Crystal record: Sr2HfS4 (Pbam)

The starting structure is a calculated one from the Alexandria database (agm005851603).

Method
We optimised the atoms and lattice with plane-wave HSE06, keeping the symmetry. We then ran r2SCAN+SOC and the hybrid HSE12s+SOC on the result. For comparison we relaxed it with r2SCAN.

Computing times, on virtual CPUs of a shared AMD EPYC server
Method | k-points | One run
HSE06 | 3×2×6 | 2 min on 2 CPUs
r2SCAN | 3×2×6 | 74 s on 1 CPU
r2SCAN+SOC | 3×2×6 | 88 s on 2 CPUs
HSE12s+SOC | 2×2×5 | 6 min on 6 CPUs
One run is the wall time to compute the 14-atom cell from scratch, at fixed geometry with those k-points, plus any analysis of its bands, orbitals and charges, which differs between methods. Semilocal runs correct the energies, forces and stresses of HSE12s+SOC for a coarse k-mesh, and a single run's time leaves them out.

The formation energy's elemental references include the S8 molecule. HSE12s is a refit of the screened hybrid HSE06, with more exact exchange of half the range.

Structure
{"space_group": "Pbam (No. 55)", "abc_angstrom": [7.334, 11.939, 3.99], "angles": [90, 90, 90], "sites": [["S", "4g", 0.2204, 0.0491, 0], ["S", "4h", 0.3779, 0.3038, 0.5], ["Sr", "4g", 0.0902, 0.3183, 0], ["Hf", "2b", 0, 0, 0.5]]}

Sr has 7 S at 2.91 to 3.35 Å; Hf has 6 S at 2.51 to 2.63 Å.

Properties
Band gap (eV): HSE06 gives 2.44, r2SCAN gives 1.86, r2SCAN+SOC gives 1.86, HSE12s+SOC gives 2.46
Formation energy (eV/atom): HSE06 gives −2.086, r2SCAN gives −2.205
Volume per atom (Å³): HSE06 gives 24.96, r2SCAN gives 24.98
Harmonic-mean electron mass (m_e): r2SCAN gives 0.594, r2SCAN+SOC gives 0.599, HSE12s+SOC gives 0.559
Harmonic-mean hole mass (m_e): r2SCAN gives 0.64, r2SCAN+SOC gives 0.64, HSE12s+SOC gives 0.62

In HSE06 the gap is direct.

Stability
At 0 K, PBEsol in a DFT program finds no imaginary vibration at the zone centre.